Relaxed structures: Ti3MoSi2C6

Films of Ti3MoSi2C6 with (100) faces were cut to different thicknesses. Each has the bulk's composition, and bare surfaces. Indices refer to the conventional cell of the ordered crystal (C2). The in-plane lattice was held at the bulk's, and all atoms relaxed.

Ti3MoSi2C6 (C2), relaxed in r2SCAN+D3(BJ)-ATM:
{"group": "C2", "cell": {"a": 10.218, "b": 4.564, "c": 6.532, "beta": 108.24}, "sites": [["C", "4c", 0.0104, 0.9892, 0.2522], ["C", "4c", 0.1629, 0.5086, 0.1036], ["C", "4c", 0.1747, 0.5039, 0.5775], ["Mo", "2a", 0, 0.2478, 0], ["Si", "4c", 0.171, 0.7522, 0.3451], ["Ti", "2b", 0, 0.257, 0.5], ["Ti", "4c", 0.1671, 0.7437, 0.836]]}

The (100) surface of Ti3MoSi2C6 (C2), 4.8 Å film, relaxed in r2SCAN:
12
Lattice="4.5766 0 0 0 6.5473 0 0 0 16.3695" pbc="T T F"
Ti 1.127 0.032 6.527
C 0.147 1.686 6.553
C 0.077 4.883 6.597
Si 0.843 3.269 7.032
C 2.294 0.001 8.202
Ti 3.51 1.685 8.185
C 2.294 3.369 8.167
Mo 3.53 4.959 8.185
Si 0.843 0.101 9.337
C 0.147 1.684 9.817
Ti 1.127 3.338 9.842
C 0.077 5.034 9.772

The (100) surface of Ti3MoSi2C6 (C2), 4.8 Å film, relaxed in PBEsol:
12
Lattice="4.5575 0 0 0 6.5187 0 0 0 16.3695" pbc="T T F"
Ti 1.14 0.023 6.531
C 0.137 1.658 6.565
C 0.08 4.868 6.594
Si 0.827 3.248 7.046
Ti 3.488 1.678 8.185
C 2.289 3.359 8.163
Mo 3.518 4.937 8.185
C 2.289 6.515 8.206
Si 0.827 0.107 9.323
C 0.137 1.697 9.804
Ti 1.14 3.332 9.839
C 0.08 5.006 9.776

The (100) surface of Ti3MoSi2C6 (C2), 4.8 Å film, relaxed in r2SCAN+D3(BJ)-ATM:
12
Lattice="4.565 0 0 0 6.5327 0 0 0 16.3695" pbc="T T F"
Ti 1.13 0.032 6.527
C 0.144 1.68 6.551
C 0.076 4.874 6.594
Si 0.84 3.261 7.029
C 2.288 0.002 8.205
Ti 3.501 1.681 8.185
C 2.288 3.361 8.164
Mo 3.522 4.948 8.185
Si 0.84 0.102 9.34
C 0.144 1.683 9.819
Ti 1.13 3.33 9.842
C 0.076 5.021 9.775

The (100) surface of Ti3MoSi2C6 (C2), 9.7 Å film, relaxed in r2SCAN:
24
Lattice="4.5766 0 0 0 6.5473 0 0 0 21.2085" pbc="T T F"
Ti 1.18 0.052 6.512
C 0.148 1.657 6.542
C 0.044 4.954 6.597
Si 0.757 3.295 7.026
Ti 3.492 1.723 8.138
C 2.278 3.387 8.055
C 2.25 0.022 8.247
Mo 3.496 4.956 8.159
Si 1.184 0.132 9.836
Ti 1.096 3.347 9.756
C 0.063 5.131 9.804
C 0.031 1.622 9.862
C 2.319 0.16 11.347
Si 3.472 1.65 11.373
C 2.351 3.198 11.404
Ti 3.384 4.981 11.452
C 4.538 1.76 12.962
Mo 1.208 3.373 13.05
Ti 1.204 0.058 13.071
C 4.566 4.941 13.153
Si 3.045 5.034 14.183
C 2.333 3.375 14.611
C 2.437 0.124 14.667
Ti 3.468 1.729 14.697

The (100) surface of Ti3MoSi2C6 (C2), 9.7 Å film, relaxed in PBEsol:
24
Lattice="4.5575 0 0 0 6.5187 0 0 0 21.2085" pbc="T T F"
Ti 1.177 0.039 6.527
C 0.132 1.632 6.565
C 0.04 4.931 6.608
Si 0.744 3.272 7.043
C 2.271 3.37 8.064
Ti 3.471 1.701 8.155
Mo 3.479 4.937 8.179
C 2.241 0.013 8.253
Si 1.188 0.132 9.842
Ti 1.102 3.341 9.766
C 0.064 5.111 9.81
C 0.042 1.623 9.856
C 2.321 0.15 11.353
Si 3.467 1.641 11.367
C 2.343 3.182 11.399
Ti 3.381 4.951 11.442
C 4.52 1.761 12.955
Mo 1.2 3.356 13.03
Ti 1.192 0.072 13.054
C 4.55 4.923 13.144
Si 3.023 5.02 14.166
C 2.411 0.141 14.643
C 2.319 3.361 14.6
Ti 3.456 1.734 14.682

The (100) surface of Ti3MoSi2C6 (C2), 9.7 Å film, relaxed in r2SCAN+D3(BJ)-ATM:
24
Lattice="4.565 0 0 0 6.5327 0 0 0 21.2085" pbc="T T F"
Ti 1.182 0.051 6.515
C 0.144 1.65 6.545
C 0.043 4.943 6.601
Si 0.753 3.286 7.031
Ti 3.483 1.718 8.144
C 2.271 3.378 8.06
Mo 3.488 4.944 8.165
C 2.244 0.022 8.252
Si 1.182 0.132 9.838
Ti 1.093 3.34 9.759
C 0.063 5.12 9.808
C 0.032 1.618 9.864
C 2.314 0.16 11.345
Si 3.464 1.646 11.37
C 2.346 3.19 11.401
Ti 3.375 4.97 11.45
C 4.526 1.756 12.956
Mo 1.205 3.366 13.044
Ti 1.2 0.059 13.064
C 4.554 4.932 13.148
Si 3.036 5.024 14.178
C 2.325 3.367 14.608
C 2.427 0.127 14.664
Ti 3.465 1.726 14.694

The (100) surface of Ti3MoSi2C6 (C2), 14.5 Å film, relaxed in r2SCAN:
36
Lattice="4.5766 0 0 0 6.5473 0 0 0 26.0475" pbc="T T F"
Ti 1.164 0.058 6.515
C 0.138 1.664 6.533
C 0.03 4.952 6.58
Si 0.75 3.3 7.015
C 2.266 3.392 8.049
Ti 3.491 1.734 8.129
Mo 3.491 4.966 8.141
C 2.246 0.037 8.246
Ti 1.087 3.366 9.741
Si 1.183 0.149 9.819
C 0.068 5.155 9.79
C 0.024 1.63 9.865
C 2.323 0.155 11.349
Si 3.458 1.668 11.354
C 2.334 3.225 11.442
Ti 3.422 4.984 11.386
C 4.544 1.767 12.929
Ti 1.177 0.096 13.024
Mo 1.143 3.37 13.024
C 4.544 4.974 13.118
C 2.334 3.515 14.606
C 2.323 0.038 14.698
Ti 3.422 1.756 14.662
Si 3.458 5.072 14.693
Si 1.183 0.044 16.229
C 0.024 5.11 16.182
C 0.068 1.585 16.258
Ti 1.087 3.374 16.307
C 2.246 0.156 17.802
Mo 3.491 1.775 17.907
Ti 3.491 5.006 17.919
C 2.266 3.348 17.998
Si 0.75 3.44 19.033
Ti 1.164 0.135 19.532
C 0.03 1.788 19.468
C 0.138 5.076 19.515

The (100) surface of Ti3MoSi2C6 (C2), 14.5 Å film, relaxed in PBEsol:
36
Lattice="4.5575 0 0 0 6.5187 0 0 0 26.0475" pbc="T T F"
Ti 1.156 0.047 6.542
C 0.12 1.644 6.564
C 0.022 4.932 6.604
Si 0.736 3.28 7.044
C 2.259 3.374 8.072
Ti 3.468 1.711 8.153
Mo 3.472 4.946 8.175
C 2.236 0.028 8.259
Si 1.183 0.145 9.834
Ti 1.094 3.352 9.767
C 0.067 5.126 9.805
C 0.033 1.628 9.867
C 2.321 0.143 11.358
Si 3.45 1.656 11.359
C 2.324 3.205 11.448
Ti 3.409 4.952 11.399
C 4.531 1.757 12.93
Ti 1.18 0.096 13.024
Mo 1.14 3.355 13.024
C 4.531 4.953 13.118
Ti 3.409 1.759 14.649
C 2.324 3.506 14.6
C 2.321 0.049 14.689
Si 3.45 5.054 14.689
Si 1.183 0.047 16.214
C 0.067 1.585 16.243
C 0.033 5.082 16.181
Ti 1.094 3.358 16.28
C 2.236 0.164 17.789
Mo 3.472 1.764 17.873
Ti 3.468 5 17.894
C 2.259 3.336 17.975
Si 0.736 3.431 19.003
C 0.022 1.779 19.444
Ti 1.156 0.145 19.505
C 0.12 5.066 19.484

The (100) surface of Ti3MoSi2C6 (C2), 14.5 Å film, relaxed in r2SCAN+D3(BJ)-ATM:
36
Lattice="4.565 0 0 0 6.5327 0 0 0 26.0475" pbc="T T F"
Ti 1.167 0.059 6.524
C 0.133 1.658 6.542
C 0.028 4.943 6.589
Si 0.746 3.292 7.026
Ti 3.482 1.73 8.141
C 2.26 3.384 8.061
Mo 3.483 4.955 8.153
C 2.239 0.038 8.257
Si 1.181 0.149 9.828
Ti 1.085 3.359 9.75
C 0.069 5.145 9.797
C 0.024 1.627 9.873
C 2.317 0.155 11.354
Si 3.45 1.664 11.359
C 2.329 3.217 11.445
Ti 3.413 4.972 11.389
C 4.532 1.762 12.93
Ti 1.174 0.096 13.024
Mo 1.14 3.363 13.024
C 4.532 4.963 13.117
C 2.329 3.508 14.603
C 2.317 0.038 14.694
Ti 3.413 1.753 14.658
Si 3.45 5.061 14.689
Si 1.181 0.043 16.22
C 0.024 5.098 16.174
C 0.069 1.58 16.25
Ti 1.085 3.366 16.297
C 2.239 0.154 17.791
Mo 3.483 1.77 17.895
Ti 3.482 4.995 17.906
C 2.26 3.341 17.987
Si 0.746 3.433 19.022
Ti 1.167 0.134 19.524
C 0.028 1.782 19.459
C 0.133 5.067 19.506
